Relaxed structures: Ti2SiGe

One point defect at a time was put into Ti2SiGe: Si vacancy; Ge vacancy. The perfect cell has 32 atoms. Its lattice was held, and the atoms relaxed.

A neutral Si vacancy in Ti2SiGe (Pmmm), 32-atom cell, relaxed in PBEsol (VASP):
{"group": "Fmmm", "cell": {"a": 8.692, "b": 14.512, "c": 15.074}, "sites": [["Ge", "16k", 0.25, 0.1253, 0.25], ["Ge", "16o", 0.2389, 0.1239, 0], ["Si", "4b", 0, 0, 0.5], ["Si", "8c", 0, 0.25, 0.25], ["Si", "8h", 0, 0.2496, 0], ["Si", "8i", 0, 0, 0.2489], ["Ti", "16j", 0.25, 0.25, 0.125], ["Ti", "16m", 0, 0.1247, 0.3766], ["Ti", "16m", 0, 0.1276, 0.1254], ["Ti", "16n", 0.2491, 0, 0.376]]}

A neutral Ge vacancy in Ti2SiGe (Pmmm), 32-atom cell, relaxed in PBEsol (VASP):
{"group": "Fmmm", "cell": {"a": 8.692, "b": 14.512, "c": 15.074}, "sites": [["Ge", "4a", 0, 0, 0], ["Ge", "8c", 0, 0.25, 0.25], ["Ge", "8h", 0, 0.25, 0.5], ["Ge", "8i", 0, 0, 0.2511], ["Si", "16k", 0.25, 0.1237, 0.25], ["Si", "16o", 0.2422, 0.126, 0.5], ["Ti", "16j", 0.25, 0.25, 0.1266], ["Ti", "16m", 0, 0.1245, 0.124], ["Ti", "16m", 0, 0.1249, 0.3777], ["Ti", "16n", 0.2493, 0, 0.3786]]}
